Relaxed structures: CaLaCd2

One point defect at a time was put into CaLaCd2: La-on-Cd antisite; Ca-on-La antisite. The perfect cell has 32 atoms. Its lattice was held, and the atoms relaxed.

CaLaCd2 (Fm-3m), relaxed in r2SCAN (VASP):
{"group": "Fm-3m", "cell": {"a": 7.749}, "sites": [["Ca", "4b", 0, 0, 0.5], ["Cd", "8c", 0.25, 0.25, 0.25], ["La", "4a", 0, 0, 0]]}

A neutral La-on-Cd antisite in CaLaCd2 (Fm-3m), 32-atom cell, relaxed in r2SCAN (VASP):
{"group": "F-43m", "cell": {"a": 15.497}, "sites": [["Ca", "16e", 0.1174, 0.1174, 0.8826], ["Ca", "16e", 0.125, 0.125, 0.375], ["Cd", "4a", 0, 0, 0], ["Cd", "4b", 0, 0, 0.5], ["Cd", "4c", 0.25, 0.25, 0.25], ["Cd", "24f", 0, 0, 0.2501], ["Cd", "24g", 0.0085, 0.25, 0.75], ["La", "4d", 0.25, 0.25, 0.75], ["La", "16e", 0.123, 0.123, 0.623], ["La", "16e", 0.1282, 0.1282, 0.1282]]}

A neutral La-on-Cd antisite in CaLaCd2 (Fm-3m), 32-atom cell, relaxed in PBEsol (VASP):
{"group": "F-43m", "cell": {"a": 15.277}, "sites": [["Ca", "16e", 0.1179, 0.1179, 0.8821], ["Ca", "16e", 0.1244, 0.1244, 0.3756], ["Cd", "4a", 0, 0, 0], ["Cd", "4b", 0, 0, 0.5], ["Cd", "4c", 0.25, 0.25, 0.25], ["Cd", "24f", 0, 0, 0.2506], ["Cd", "24g", 0.0069, 0.25, 0.75], ["La", "4d", 0.25, 0.25, 0.75], ["La", "16e", 0.1248, 0.1248, 0.6248], ["La", "16e", 0.1279, 0.1279, 0.1279]]}

A neutral Ca-on-La antisite in CaLaCd2 (Fm-3m), 32-atom cell, relaxed in r2SCAN (VASP):
{"group": "Fm-3m", "cell": {"a": 15.497}, "sites": [["Ca", "4a", 0, 0, 0], ["Ca", "8c", 0.25, 0.25, 0.25], ["Ca", "24e", 0, 0, 0.2482], ["Cd", "32f", 0.1244, 0.1244, 0.1244], ["Cd", "32f", 0.125, 0.125, 0.375], ["La", "4b", 0, 0, 0.5], ["La", "24d", 0, 0.25, 0.25]]}

A neutral Ca-on-La antisite in CaLaCd2 (Fm-3m), 32-atom cell, relaxed in PBEsol (VASP):
{"group": "Fm-3m", "cell": {"a": 15.277}, "sites": [["Ca", "4a", 0, 0, 0], ["Ca", "8c", 0.25, 0.25, 0.25], ["Ca", "24e", 0, 0, 0.2484], ["Cd", "32f", 0.1244, 0.1244, 0.1244], ["Cd", "32f", 0.125, 0.125, 0.375], ["La", "4b", 0, 0, 0.5], ["La", "24d", 0, 0.25, 0.25]]}
